Computed properties of RuPd2Bi3 (R-3c)

This crystal was built from PtPd2Bi3 (R-3c; itself made from BiPd by substitution) by replacing Pt by Ru.

We optimised the atoms and lattice with plane-wave PBEsol in VASP, keeping the symmetry. We then ran LAK (VASP) on the result. For comparison we relaxed it with the machine-learned potential PET-OMat-S.

Computing times, on virtual CPUs of a shared server
Method | k-points | One run
PBEsol (VASP) | 6×6×6 | 3.4 min on 2 CPUs
LAK (VASP) | 6×6×6 | 3.5 min on 8 CPUs
PET-OMat-S | n/a | under 1 s on 1 CPU
One run is the wall time to compute the 12-atom cell from scratch, at fixed geometry with those k-points, plus any analysis of its bands, orbitals and charges, which differs between methods.

The density of states is a broadened average over interpolated bands, and can be 20% or more from the value at the Fermi level itself.

The crystal is trigonal (R-3c). Its primitive cell in POSCAR format:
RuPd2Bi3
1.0
3.641 2.1021 5.6139
-3.641 2.1021 5.6139
0 -4.2043 5.6139
Pd Ru Bi
4 2 6
Direct
0.6695 0.6695 0.6695
0.8305 0.8305 0.8305
0.3305 0.3305 0.3305
0.1695 0.1695 0.1695
0.5 0.5 0.5
0 0 0
0.9067 0.5933 0.25
0.0933 0.4067 0.75
0.25 0.9067 0.5933
0.4067 0.75 0.0933
0.5933 0.25 0.9067
0.75 0.0933 0.4067

Property | PBEsol | PET-OMat-S | LAK
Formation energy (eV/atom) | −0.087 | −0.057 | n/a
Volume per atom (Å³) | 21.48 | 22.42 | n/a
Bulk modulus (GPa) | n/a | 92 | n/a
Density of states within 0.4 eV of E_F (states/eV per atom) | 0.62 | n/a | 0.57

It has no band gap in PBEsol, and the states at the Fermi level are mainly Ru d and Pd d.

At 0 K, PET-OMat-S finds no imaginary vibration at the zone centre.